Computed properties of LuZr3In2 (P-3m1)

LuZr3In2 was built from Zr2In (P63/mmc) by replacing 25% of the Zr by Hf in an ordered pattern, then replacing Hf by Lu.

Our DFT code relaxed the cell in PBEsol, with our DFT code's soft PAW datasets, plane waves to 420 eV, Gaussian smearing of 0.1 eV. A copy was also relaxed with the hybrid HSE06 (our DFT code), the machine-learned potential PET-OMat-S and r2SCAN (our DFT code).

Computing times, on virtual CPUs of a shared AMD EPYC server
Method | k-points | One run
PBEsol (our DFT code) | 8×8×6 | 29 s on 1 CPU
r2SCAN (our DFT code) | 8×8×6 | 22 s on 1 CPU
r2SCAN-L (VASP) | 8×8×6 | not given
HSEsol (our DFT code) | 7×7×5 | 65 s on 4 CPUs
HSE06 (our DFT code) | 7×7×5 | 42 s on 4 CPUs
PET-OMat-S | n/a | under 1 s on 1 CPU
One run is the wall time to compute the 6-atom cell from scratch, at fixed geometry with those k-points, plus any analysis of its bands, orbitals and charges, which differs between methods.

HSE06 tends to make a metal's bands too wide and its moments too large, so a GGA is often nearer to measurement. The density of states is a broadened average over interpolated bands, and can be 20% or more from the value at the Fermi level itself.

Property | PBEsol | HSE06 | PET-OMat-S | r2SCAN
Formation energy (eV/atom) | −0.279 | −0.292 | −0.247 | −0.326
Volume per atom (Å³) | 22.38 | 23.25 | 23.34 | 23.16
Bulk modulus (GPa) | 94 | 90 | 85 | 91
Density of states at E_F (states/eV per atom) | 1.00 | 0.67 | n/a | 0.88
Shear modulus (GPa) | 46 | 50 | 42 | 48
Debye temperature from elasticity (K) | 276 | 288 | 266 | 282
Highest phonon at Γ (cm⁻¹) | 195 | 196 | 180 | 195

It has no band gap in PBEsol, and the states at the Fermi level are mainly Zr d. It has none in HSEsol or HSE06 either.

At 0 K, PBEsol finds no imaginary vibration at the zone centre.

The crystal is trigonal (P-3m1). Its primitive cell in POSCAR format:
LuZr3In2
1.0
5.0411 0 0
-2.5206 4.3658 0
0 0 6.1006
Lu Zr In
1 3 2
Direct
0 0 0
0 0 0.5
0.3333 0.6667 0.2704
0.6667 0.3333 0.7296
0.3333 0.6667 0.7588
0.6667 0.3333 0.2412